Relaxed structures: ZrNbN2

One point defect at a time was put into ZrNbN2: Nb vacancy; N interstitial. The perfect cell has 36 atoms. Its lattice was held, and the atoms relaxed.

A neutral Nb vacancy in ZrNbN2 (P-6m2), 36-atom cell, relaxed in PBEsol (VASP):
{"group": "R3m", "cell": {"a": 9.125, "c": 16.55}, "sites": [["N", "9b", 0.0955, 0.5478, 0.8063], ["N", "9b", 0.097, 0.5485, 0.9697], ["N", "9b", 0.1093, 0.5546, 0.4775], ["N", "9b", 0.1102, 0.2205, 0.4745], ["N", "9b", 0.1106, 0.5553, 0.3023], ["N", "9b", 0.1109, 0.2218, 0.9694], ["Nb", "3a", 0, 0, 0.555], ["Nb", "3a", 0, 0, 0.8901], ["Nb", "18c", 0.0053, 0.3346, 0.2223], ["Zr", "9b", 0.2172, 0.1086, 0.0605], ["Zr", "9b", 0.2173, 0.1087, 0.383], ["Zr", "9b", 0.2183, 0.1092, 0.7233]]}

A neutral N interstitial in ZrNbN2 (P-6m2), 36-atom cell, relaxed in PBEsol (VASP):
37
Lattice="4.5626 2.6342 5.5167 0 -5.2684 5.5167 4.5626 -2.6342 -5.5167" pbc="T T T"
N 4.624 -2.606 -4.123
Zr 4.609 -4.365 -2.708
Zr 3.047 -1.771 -2.735
Zr 6.102 -1.712 -2.693
N 4.55 -2.641 -1.272
Nb 4.594 -6.146 0.03
Nb 3.038 -3.534 0.015
Nb 6.102 -3.512 0.017
Nb 1.539 -0.884 0.05
Nb 4.444 -0.936 0.137
Nb 7.76 -0.936 0.137
N 3.018 -5.301 1.314
N 4.563 -2.636 1.346
N 7.64 -2.636 1.346
N 6.102 -0.004 1.314
N 6.102 -5.256 1.367
N 1.539 -2.642 1.352
N 3.017 0.028 1.394
Zr 4.456 -4.33 2.667
Zr 7.747 -4.33 2.667
Zr 1.539 -4.386 2.788
Zr 6.102 -1.763 2.783
Zr 3.032 -1.731 2.809
Zr 4.594 0.863 2.782
N 2.992 -5.28 4.24
N 5.434 -5.278 4.187
N 6.769 -5.278 4.187
N 1.539 -2.64 4.232
N 4.565 -2.632 4.206
N 7.638 -2.632 4.206
N 3.09 -0.007 4.245
N 6.102 0.001 4.22
Nb 3.047 -3.512 5.547
Nb 6.102 -3.547 5.5
Nb 4.603 -0.899 5.532
N 4.622 -2.667 6.831
N 4.649 -2.646 9.757
